Computed properties of TaCoAl10 (R-3)

TaCoAl10 was modelled from MoCoAl10 (R-3; itself made from MoAl5 by substitution) by replacing Mo by Ta.

Method
We optimised the atoms and lattice with plane-wave PBEsol in GPAW, keeping the symmetry. For comparison we relaxed it with the machine-learned potential PET-OMat-S.

Computing times, on virtual CPUs of a shared server
Method | k-points | One run
PBEsol (GPAW) | 7×7×7 | 4.9 min on 8 CPUs
LAK (VASP) | 7×7×7 | not given
PET-OMat-S | n/a | 1.3 s on 1 CPU
One run is the wall time to compute the 12-atom cell from scratch, at fixed geometry with those k-points, plus any analysis of its bands, orbitals and charges, which differs between methods.

The density of states is a broadened average over interpolated bands, and can be 20% or more from the value at the Fermi level itself. The properties listed below are for a state with no moment on Co.

Structure
The crystal is trigonal, R-3 (No. 148, hexagonal axes), with a = 4.914 Å, c = 26.167 Å. Its sites are Al 6c (0, 0, 0.3310), 18f (0.0112, 0.3259, 0.0811), 6c (0, 0, 0.1673); Co 3a (0, 0, 0); Ta 3b (0, 0, 1/2).

Properties
Formation energy (eV/atom): PBEsol gives −0.140, PET-OMat-S gives −0.134
Volume per atom (Å³): PBEsol gives 15.20, PET-OMat-S gives 15.49
Bulk modulus (GPa): PET-OMat-S gives 101
Density of states within 0.4 eV of E_F (states/eV per atom): PBEsol gives 0.35

It has no band gap in PBEsol, and the states at the Fermi level are mainly Co d and Al p.

Stability
At 0 K, PET-OMat-S finds no imaginary vibration in a supercell of 48 atoms.